Relaxed structures: Zr5Ge3

In Zr5Ge3, one Ge atom in 12 was replaced by Si, Sn or Sb. All runs used one cell of 32 atoms, in which the atoms and the lattice relaxed.

Si substituting for Ge in Zr5Ge3 (P63/mcm), 1 in 12, relaxed in r2SCAN:
{"group": "Amm2", "cell": {"a": 11.232, "b": 13.973, "c": 8.078}, "sites": [["Ge", "2b", 0.5, 0, 0.6127], ["Ge", "4c", 0.2496, 0, 0.3878], ["Ge", "4d", 0, 0.1936, 0.1932], ["Ge", "4e", 0.5, 0.1939, 0.1939], ["Ge", "8f", 0.2501, 0.194, 0.8064], ["Si", "2a", 0, 0, 0.612], ["Zr", "2a", 0, 0, 0.2576], ["Zr", "2b", 0.5, 0, 0.255], ["Zr", "4c", 0.2473, 0, 0.7446], ["Zr", "4d", 0, 0.1261, 0.871], ["Zr", "4e", 0.5, 0.1271, 0.8729], ["Zr", "8f", 0.1245, 0.166, 0.5005], ["Zr", "8f", 0.25, 0.1271, 0.1271], ["Zr", "8f", 0.3749, 0.1666, 0.5001]]}

Si substituting for Ge in Zr5Ge3 (P63/mcm), 1 in 12, relaxed in PBEsol:
{"group": "Amm2", "cell": {"a": 11.107, "b": 13.853, "c": 8.009}, "sites": [["Ge", "2b", 0.5, 0, 0.6115], ["Ge", "4c", 0.2496, 0, 0.3889], ["Ge", "4d", 0, 0.1942, 0.1939], ["Ge", "4e", 0.5, 0.1945, 0.1945], ["Ge", "8f", 0.2501, 0.1946, 0.8057], ["Si", "2a", 0, 0, 0.6109], ["Zr", "2a", 0, 0, 0.2563], ["Zr", "2b", 0.5, 0, 0.2539], ["Zr", "4c", 0.2476, 0, 0.7457], ["Zr", "4d", 0, 0.1256, 0.8718], ["Zr", "4e", 0.5, 0.1265, 0.8735], ["Zr", "8f", 0.1245, 0.166, 0.5005], ["Zr", "8f", 0.25, 0.1265, 0.1265], ["Zr", "8f", 0.3749, 0.1666, 0.5]]}

Si substituting for Ge in Zr5Ge3 (P63/mcm), 1 in 12, relaxed in HSE06:
{"group": "Amm2", "cell": {"a": 11.197, "b": 13.928, "c": 8.05}, "sites": [["Ge", "2b", 0.5, 0, 0.6118], ["Ge", "4c", 0.2496, 0, 0.3886], ["Ge", "4d", 0, 0.1941, 0.1937], ["Ge", "4e", 0.5, 0.1943, 0.1943], ["Ge", "8f", 0.2501, 0.1945, 0.8059], ["Si", "2a", 0, 0, 0.6113], ["Zr", "2a", 0, 0, 0.2572], ["Zr", "2b", 0.5, 0, 0.2546], ["Zr", "4c", 0.2476, 0, 0.745], ["Zr", "4d", 0, 0.126, 0.8712], ["Zr", "4e", 0.5, 0.1269, 0.873], ["Zr", "8f", 0.1245, 0.1659, 0.5005], ["Zr", "8f", 0.25, 0.1269, 0.1269], ["Zr", "8f", 0.3749, 0.1666, 0.5]]}

Sn substituting for Ge in Zr5Ge3 (P63/mcm), 1 in 12, relaxed in r2SCAN:
{"group": "Amm2", "cell": {"a": 11.274, "b": 14.094, "c": 8.099}, "sites": [["Ge", "2a", 0, 0, 0.6123], ["Ge", "4c", 0.2518, 0, 0.3887], ["Ge", "4d", 0, 0.1935, 0.1933], ["Ge", "4e", 0.5, 0.194, 0.1955], ["Ge", "8f", 0.2487, 0.1931, 0.8061], ["Sn", "2b", 0.5, 0, 0.6091], ["Zr", "2a", 0, 0, 0.2537], ["Zr", "2b", 0.5, 0, 0.2428], ["Zr", "4c", 0.2445, 0, 0.7488], ["Zr", "4d", 0, 0.1281, 0.8722], ["Zr", "4e", 0.5, 0.1308, 0.8775], ["Zr", "8f", 0.1243, 0.1665, 0.4996], ["Zr", "8f", 0.249, 0.1278, 0.1284], ["Zr", "8f", 0.3731, 0.1703, 0.4985]]}

Sn substituting for Ge in Zr5Ge3 (P63/mcm), 1 in 12, relaxed in PBEsol:
{"group": "Amm2", "cell": {"a": 11.148, "b": 13.974, "c": 8.027}, "sites": [["Ge", "2a", 0, 0, 0.6109], ["Ge", "4c", 0.2516, 0, 0.3898], ["Ge", "4d", 0, 0.1941, 0.1938], ["Ge", "4e", 0.5, 0.1946, 0.1961], ["Ge", "8f", 0.2487, 0.1936, 0.8055], ["Sn", "2b", 0.5, 0, 0.6083], ["Zr", "2a", 0, 0, 0.2522], ["Zr", "2b", 0.5, 0, 0.2414], ["Zr", "4c", 0.2445, 0, 0.7501], ["Zr", "4d", 0, 0.1275, 0.8726], ["Zr", "4e", 0.5, 0.1304, 0.878], ["Zr", "8f", 0.1243, 0.1664, 0.4997], ["Zr", "8f", 0.2491, 0.1273, 0.1279], ["Zr", "8f", 0.3731, 0.1702, 0.4985]]}

Sn substituting for Ge in Zr5Ge3 (P63/mcm), 1 in 12, relaxed in HSE06:
{"group": "Amm2", "cell": {"a": 11.239, "b": 14.041, "c": 8.075}, "sites": [["Ge", "2a", 0, 0, 0.6115], ["Ge", "4c", 0.2516, 0, 0.3893], ["Ge", "4d", 0, 0.194, 0.1939], ["Ge", "4e", 0.5, 0.1944, 0.1958], ["Ge", "8f", 0.2488, 0.1936, 0.8055], ["Sn", "2b", 0.5, 0, 0.6089], ["Zr", "2a", 0, 0, 0.2535], ["Zr", "2b", 0.5, 0, 0.2432], ["Zr", "4c", 0.2447, 0, 0.7487], ["Zr", "4d", 0, 0.1278, 0.8725], ["Zr", "4e", 0.5, 0.1306, 0.8777], ["Zr", "8f", 0.1243, 0.1665, 0.4997], ["Zr", "8f", 0.2491, 0.1276, 0.1281], ["Zr", "8f", 0.3732, 0.1701, 0.4985]]}

Sb substituting for Ge in Zr5Ge3 (P63/mcm), 1 in 12, relaxed in r2SCAN:
{"group": "Amm2", "cell": {"a": 11.265, "b": 14.093, "c": 8.099}, "sites": [["Ge", "2a", 0, 0, 0.6123], ["Ge", "4c", 0.2499, 0, 0.387], ["Ge", "4d", 0, 0.1934, 0.1932], ["Ge", "4e", 0.5, 0.1941, 0.1955], ["Ge", "8f", 0.249, 0.1932, 0.8063], ["Sb", "2b", 0.5, 0, 0.6115], ["Zr", "2a", 0, 0, 0.2537], ["Zr", "2b", 0.5, 0, 0.2444], ["Zr", "4c", 0.2448, 0, 0.7474], ["Zr", "4d", 0, 0.128, 0.8721], ["Zr", "4e", 0.5, 0.1316, 0.8781], ["Zr", "8f", 0.1246, 0.1665, 0.4997], ["Zr", "8f", 0.2497, 0.1281, 0.1283], ["Zr", "8f", 0.3734, 0.1696, 0.4986]]}

Sb substituting for Ge in Zr5Ge3 (P63/mcm), 1 in 12, relaxed in PBEsol:
{"group": "Amm2", "cell": {"a": 11.139, "b": 13.969, "c": 8.027}, "sites": [["Ge", "2a", 0, 0, 0.611], ["Ge", "4c", 0.2498, 0, 0.3884], ["Ge", "4d", 0, 0.194, 0.1938], ["Ge", "4e", 0.5, 0.1947, 0.196], ["Ge", "8f", 0.2489, 0.1938, 0.8057], ["Sb", "2b", 0.5, 0, 0.6103], ["Zr", "2a", 0, 0, 0.2524], ["Zr", "2b", 0.5, 0, 0.2434], ["Zr", "4c", 0.2451, 0, 0.7486], ["Zr", "4d", 0, 0.1274, 0.8725], ["Zr", "4e", 0.5, 0.1309, 0.8784], ["Zr", "8f", 0.1245, 0.1665, 0.4998], ["Zr", "8f", 0.2498, 0.1276, 0.1278], ["Zr", "8f", 0.3733, 0.1696, 0.4985]]}

Sb substituting for Ge in Zr5Ge3 (P63/mcm), 1 in 12, relaxed in HSE06:
{"group": "Amm2", "cell": {"a": 11.228, "b": 14.039, "c": 8.073}, "sites": [["Ge", "2a", 0, 0, 0.6114], ["Ge", "4c", 0.2497, 0, 0.388], ["Ge", "4d", 0, 0.194, 0.1938], ["Ge", "4e", 0.5, 0.1946, 0.1957], ["Ge", "8f", 0.249, 0.1938, 0.8058], ["Sb", "2b", 0.5, 0, 0.6107], ["Zr", "2a", 0, 0, 0.2534], ["Zr", "2b", 0.5, 0, 0.2446], ["Zr", "4c", 0.2453, 0, 0.7476], ["Zr", "4d", 0, 0.1278, 0.8724], ["Zr", "4e", 0.5, 0.1311, 0.8781], ["Zr", "8f", 0.1247, 0.1665, 0.4998], ["Zr", "8f", 0.2498, 0.1278, 0.128], ["Zr", "8f", 0.3735, 0.1694, 0.4986]]}
